Relaxed structures from a DFT study of interstitial Cl in CeO2 (Fm-3m)

They can include metastable forms and reference structures, such as a clean host or a free molecule. Learned potentials proposed many of the starting structures, and made any amorphous part.

A periodic cell (Ce20ClO40, net moment 1 μB), relaxed in DD-RSH-CAM:
61
Lattice="-2.7188 5.4377 8.1565 8.1565 5.4377 2.7188 -8.1565 5.4377 -2.7188" pbc="T T T"
O -6.834 6.84 -1.416
O -4.106 6.776 -1.362
Ce 0.002 0.01 0.009
Ce -2.712 2.719 -0.004
Ce -5.416 5.425 0.007
Ce -2.73 8.144 0.003
O -6.631 6.67 1.244
O -1.343 4.036 1.322
O 1.342 4.081 1.287
O -1.336 6.784 1.345
O -4.073 4.078 1.37
O 4.063 4.075 1.372
O -4.029 6.838 1.362
O 1.393 6.829 1.44
O 4.083 6.825 1.374
O -4.029 9.509 1.39
O -1.347 9.51 1.357
O 1.395 9.517 1.416
Ce 0.05 2.774 2.582
Cl -8.269 8.055 2.606
Ce -2.708 5.462 2.715
Ce 2.718 5.45 2.713
Ce -5.392 8.122 2.706
Ce 0.011 8.162 2.73
Ce -2.758 10.819 2.665
O 1.482 4.15 3.939
O -1.457 4.288 3.976
O -4.074 9.487 4.044
O -4.048 6.804 4.06
O 1.34 6.796 4.132
O 4.071 6.78 4.075
O 6.779 6.802 4.115
O -1.335 6.901 4.079
O -6.758 9.548 4.114
O 1.343 9.459 4.143
O -1.355 9.584 4.068
O -4.053 12.22 4.076
O -1.38 12.256 4.067
O -9.64 9.604 4.205
Ce -0.014 5.5 5.419
Ce 2.732 8.127 5.445
Ce -2.707 8.166 5.425
Ce -5.451 10.849 5.42
Ce 0.053 10.746 5.482
Ce -2.853 13.646 5.494
O -1.323 6.806 6.75
O -1.318 9.474 6.745
O -4.063 6.803 6.81
O 1.368 6.787 6.798
O -6.777 9.481 6.793
O -4.063 9.533 6.77
O 1.351 9.465 6.806
O 4.034 9.485 6.845
O -4.138 12.285 6.77
O 1.459 12.113 6.889
O -1.476 12.134 6.973
Ce 0.01 8.135 8.143
Ce -2.731 10.886 8.143
Ce 2.712 10.884 8.175
Ce -0.018 13.588 8.225
O 4.039 9.506 9.53

A periodic cell (Ce20ClO40, charge +4, atomic moments summing to 0.9 μB), relaxed in r2SCAN:
61
Lattice="-2.7188 5.4377 8.1565 8.1565 5.4377 2.7188 -8.1565 5.4377 -2.7188" pbc="T T T"
O -6.759 6.692 -1.4
Ce -2.699 2.676 0.036
Ce -0.064 5.411 0.01
Ce -2.678 8.189 0.007
Ce -5.434 5.551 0.575
O 1.539 9.615 1.215
O 1.344 4.048 1.333
O 1.326 6.821 1.313
O -4.015 9.548 1.327
O -1.251 9.493 1.309
O -4.055 4.086 1.394
O -1.364 4.058 1.372
O -1.369 6.782 1.37
O -6.83 6.876 1.445
O -4.032 6.878 1.466
Ce -0.008 2.757 2.729
Ce 2.727 5.438 2.701
Ce -2.659 10.877 2.666
Ce -2.658 5.431 2.79
Ce -0.038 8.084 2.753
Ce -5.407 8.264 2.773
O 4.103 6.804 4.044
O 6.825 6.811 4.02
O -9.532 9.456 4.035
O -1.361 9.472 4.04
O -4.027 12.245 4.032
O -1.345 12.224 4.023
O -1.323 4.067 4.07
O 1.395 4.108 4.062
O -4.077 6.812 4.105
O -1.332 6.778 4.08
O 1.366 6.797 4.055
O -6.757 9.479 4.068
O 1.334 9.508 4.086
O -4.024 9.561 4.057
Ce -5.273 10.929 5.338
Ce 0.026 5.419 5.444
Ce -2.74 8.136 5.42
Ce 2.72 8.103 5.447
Ce -0.102 10.818 5.416
Ce -2.714 13.611 5.403
Cl -8.149 10.688 6.266
O -6.972 9.615 6.657
O -1.411 12.154 6.737
O -4.121 6.804 6.78
O -1.382 6.79 6.77
O 1.401 6.79 6.783
O -4.194 9.513 6.795
O -1.427 9.495 6.78
O 1.317 9.493 6.763
O 4.075 9.518 6.788
O -6.832 12.132 6.767
O 1.339 12.163 6.753
O -4.103 12.26 6.778
Ce -0.021 13.346 7.977
Ce -0.01 8.241 8.085
Ce 2.704 10.857 8.111
O 1.35 9.474 9.488
O 4.041 9.527 9.482
O 1.342 12.269 9.47
Ce 5.307 10.899 10.728

A periodic cell (Ce20ClO40, atomic moments summing to 0.9 μB), relaxed in r2SCAN:
61
Lattice="-2.7188 5.4377 8.1565 8.1565 5.4377 2.7188 -8.1565 5.4377 -2.7188" pbc="T T T"
O -4.121 4.068 -1.351
O -6.671 6.705 -1.246
Ce -2.798 2.746 -0.035
Cl 0.002 2.72 0
Ce -5.434 5.433 0.015
Ce -0.023 5.519 0.024
Ce -2.712 8.168 0.004
O -4.112 4.062 1.347
O -4.084 6.808 1.35
O 1.327 6.825 1.349
O -1.355 6.855 1.347
O 1.337 9.492 1.344
O -6.816 6.817 1.405
O 4.041 6.815 1.369
O -4.068 9.53 1.356
O -1.349 9.547 1.357
O -1.46 4.213 1.454
O 1.469 4.181 1.485
Ce -2.731 5.45 2.719
Ce 2.731 5.454 2.732
Ce -5.435 8.158 2.719
Ce 0.005 8.168 2.724
Ce -2.723 10.87 2.721
Ce 0.024 2.748 2.799
O -4.077 6.809 4.04
O -1.373 6.814 4.049
O -4.054 9.497 4.033
O -1.34 4.063 4.108
O 1.364 4.069 4.116
O 1.368 6.81 4.082
O 4.096 6.818 4.073
O 6.777 6.787 4.103
O -9.514 9.46 4.091
O -6.785 9.507 4.088
O -1.373 9.514 4.084
O 1.342 9.527 4.09
O -4.055 12.226 4.067
O -1.34 12.238 4.072
Ce 0.019 5.426 5.437
Ce -2.737 8.13 5.358
Ce 2.722 8.157 5.438
Ce -5.436 10.882 5.423
Ce 0.01 10.882 5.435
Ce -2.717 13.584 5.432
O -4.182 6.696 6.671
O -1.252 6.664 6.703
O -4.198 9.609 6.684
O 1.399 6.814 6.81
O -1.333 9.528 6.773
O 1.348 9.496 6.802
O 4.075 9.505 6.794
O -6.749 12.247 6.789
O -1.364 12.206 6.8
O 1.355 12.222 6.801
O -4.049 12.26 6.813
Ce 2.712 10.861 8.144
Ce -2.69 16.233 8.132
Ce 0.084 8.131 8.192
Ce -0.001 13.584 8.152
O 1.403 9.501 9.506
O 4.116 9.49 9.526

A periodic cell (Ce20ClO40, atomic moments summing to 0.9 μB), relaxed in r2SCAN:
61
Lattice="-2.7188 5.4377 8.1565 8.1565 5.4377 2.7188 -8.1565 5.4377 -2.7188" pbc="T T T"
O -6.805 6.809 -1.408
O -4.088 6.808 -1.353
O -4.091 4.062 -1.325
Ce -2.719 2.719 -0.003
Ce -5.423 5.433 -0.004
Ce -0.012 5.423 0.007
Ce -2.719 8.158 -0.002
O -6.683 6.706 1.233
O 1.35 4.063 1.316
O -1.349 9.507 1.347
O -4.066 4.089 1.377
O -1.354 4.058 1.371
O -4.032 6.817 1.379
O -1.356 6.785 1.364
O 1.37 6.815 1.397
O -4.041 9.507 1.354
O 1.368 9.506 1.401
Ce 0.036 2.693 2.634
Ce -2.721 5.444 2.709
Ce 8.141 5.444 2.717
Ce 2.732 5.454 2.706
Ce -0.004 8.146 2.72
Cl -8.156 8.157 2.716
Ce -5.358 8.185 2.695
Ce -2.719 10.864 2.7
O 1.485 4.182 3.969
O 6.81 6.814 4.039
O -1.452 12.101 3.971
O -1.384 4.089 4.052
O -4.084 6.801 4.058
O -1.357 6.768 4.083
O 1.349 6.825 4.11
O 4.082 6.81 4.07
O -4.049 9.501 4.059
O -1.347 9.459 4.076
O 1.345 9.492 4.101
O -4.107 12.251 4.091
O -9.63 9.608 4.198
O -6.704 9.651 4.18
Ce -2.724 8.146 5.436
Ce 2.724 8.168 5.434
Ce -0.024 10.795 5.409
Ce 0.024 5.519 5.46
Ce -5.437 10.888 5.451
Ce -2.798 13.567 5.456
O -4.09 6.788 6.774
O -1.345 6.823 6.768
O 1.347 6.855 6.793
O -4.082 9.505 6.8
O -1.349 9.49 6.759
O 1.357 9.547 6.786
O 4.084 9.514 6.811
O -4.116 12.246 6.796
O 1.385 12.226 6.818
O -1.485 12.133 6.901
Ce 0.004 8.168 8.149
Ce 2.721 10.871 8.161
Ce -0.035 13.621 8.235
O 1.356 9.529 9.505
O 4.032 9.497 9.491
O 1.354 12.256 9.499
